Relaxed structures: GeSi2N4

In GeSi2N4, one N atom in 16 (site 1 of 4) was replaced by C, O or Se. All runs used one cell of 28 atoms, in which the atoms and the lattice relaxed.

C substituting for N (site 1 of 4) in GeSi2N4 (R3m), 1 in 16, spin-polarized, relaxed in PBEsol (Quantum ESPRESSO):
28
Lattice="-5.5729 0 0 -2.7864 -4.8676 0.0158 2.7864 -1.6525 9.2118" pbc="T T T"
Ge -2.786 -1.619 0.571
Ge -5.573 -3.238 1.177
N -5.573 -4.981 1.836
N -2.786 -4.834 1.798
N -4.07 -2.362 1.83
N -1.503 -2.362 1.83
Si -2.786 -3.235 2.899
Si -4.188 -0.785 2.853
Si -1.385 -0.785 2.853
N -2.786 -1.63 3.899
N -4.118 -4.1 3.953
N -1.455 -4.1 3.953
C 0 -1.59 3.957
Si -5.573 -3.297 4.625
Ge -2.786 -4.905 5.191
Ge -2.786 -1.658 5.781
N -2.786 -3.407 6.439
N -4.083 -5.652 6.47
N -1.49 -5.652 6.47
N 0 -3.297 6.455
Si -4.181 -4.093 7.498
Si -1.392 -4.093 7.498
Si 0 -1.655 7.486
N -2.786 -4.897 8.505
N 0 -4.828 8.569
N -1.337 -2.498 8.556
N 1.337 -2.498 8.556
Si -5.573 -6.508 9.199

O substituting for N (site 1 of 4) in GeSi2N4 (R3m), 1 in 16, relaxed in PBEsol (Quantum ESPRESSO):
28
Lattice="-5.6009 0 0 -2.8004 -4.8357 -0.0214 2.8004 -1.5713 9.2174" pbc="T T T"
Ge -2.8 -1.613 0.559
Ge -5.601 -3.176 1.138
N -5.601 -4.917 1.786
N -2.8 -4.847 1.829
N -4.103 -2.339 1.844
N -1.497 -2.339 1.844
Si -4.157 -0.768 2.832
Si -1.444 -0.768 2.832
Si -2.8 -3.209 2.862
N -4.138 -4.086 3.926
N -1.463 -4.086 3.926
N -2.8 -1.605 3.863
O 0 -1.649 3.97
Si -5.601 -3.308 4.604
Ge -2.8 -4.737 5.219
Ge -2.8 -1.534 5.772
N -4.092 -5.542 6.428
N -1.509 -5.542 6.428
N -2.8 -3.273 6.434
N 0 -3.195 6.418
Si -4.197 -3.99 7.486
Si -1.404 -3.99 7.486
Si 0 -1.57 7.491
N -2.8 -4.795 8.469
N 0 -4.737 8.554
N -1.343 -2.416 8.551
N 1.343 -2.416 8.551
Si -2.8 -1.589 9.178

Se substituting for N (site 1 of 4) in GeSi2N4 (R3m), 1 in 16, relaxed in PBEsol (Quantum ESPRESSO):
28
Lattice="-5.6896 0 0 -2.8448 -4.915 -0.0239 2.8448 -1.593 9.3982" pbc="T T T"
Ge -2.845 -1.639 0.535
Ge -5.69 -3.185 1.13
N -5.69 -4.955 1.762
N -2.845 -4.896 1.791
N -4.147 -2.357 1.806
N -1.543 -2.357 1.806
Si -4.198 -0.746 2.801
Si -1.491 -0.746 2.801
Si -2.845 -3.25 2.883
N -2.845 -1.625 3.823
N -4.156 -4.214 3.958
N -1.534 -4.214 3.958
Se 0 -1.819 4.193
Si -5.69 -3.906 4.894
Ge -2.845 -4.733 5.36
Ge -2.845 -1.437 5.84
N -2.845 -3.245 6.548
N -4.134 -5.574 6.622
N -1.555 -5.574 6.622
N 0 -3.286 6.673
Si -4.267 -4.024 7.665
Si -1.422 -4.024 7.665
Si 0 -1.563 7.652
N -2.845 -4.819 8.644
N -1.361 -2.426 8.73
N 1.361 -2.426 8.73
N 0 -4.799 8.753
Si -5.69 -6.492 9.338
